Tetragonal NiAg2O4 from first principles

This crystal was modelled from NiCu2O4 (I41/a) by replacing Cu by Ag.

We optimised the atoms and lattice with plane-wave PBE in VASP, keeping the symmetry. For comparison we relaxed it with the machine-learned potential PET-OMAD-S.

Computing times, on virtual CPUs of a shared server
Method | k-points | One run
PBE (VASP) | 9×9×9 | 1.9 min on 16 CPUs
PET-OMAD-S | n/a | under 1 s on 1 CPU
One run is the wall time to compute the 14-atom cell from scratch, at fixed geometry with those k-points, plus any analysis of its bands, orbitals and charges, which differs between methods.

A machine-learned potential finds that this structure, once disturbed, distorts and gains at least 19 meV per atom. The density of states is a broadened average over interpolated bands, and can be 20% or more from the value at the Fermi level itself. The properties listed below are for a state with no moment on Ni.

The crystal is tetragonal (I41/a). Its primitive cell in fractional coordinates:
a, b, c = 6.799, 6.799, 6.799 Å; α, β, γ = 132.3°, 132.3°, 69.76°
O 0.3002 0.8391 0.0933
O 0.0042 0.0431 0.5933
O 0.9569 0.5502 0.9611
O 0.1609 0.2542 0.4611
O 0.5891 0.9958 0.0389
O 0.7931 0.6998 0.5389
O 0.7458 0.2069 0.9067
O 0.4498 0.4109 0.4067
Ni 0.75 0.25 0.5
Ni 0 0 0
Ag 0.875 0.625 0.25
Ag 0.375 0.625 0.25
Ag 0.375 0.125 0.75
Ag 0.375 0.625 0.75

Formation energy (eV/atom): PBE gives −0.236
Volume per atom (Å³): PBE gives 12.05, PET-OMAD-S gives 11.36
Bulk modulus (GPa): PET-OMAD-S gives 123
Density of states within 0.4 eV of E_F (states/eV per atom): PBE gives 0.55

It has no band gap in PBE, and the states at the Fermi level are mainly Ni d and O p.

At 0 K, PET-OMAD-S finds no imaginary vibration at the zone centre.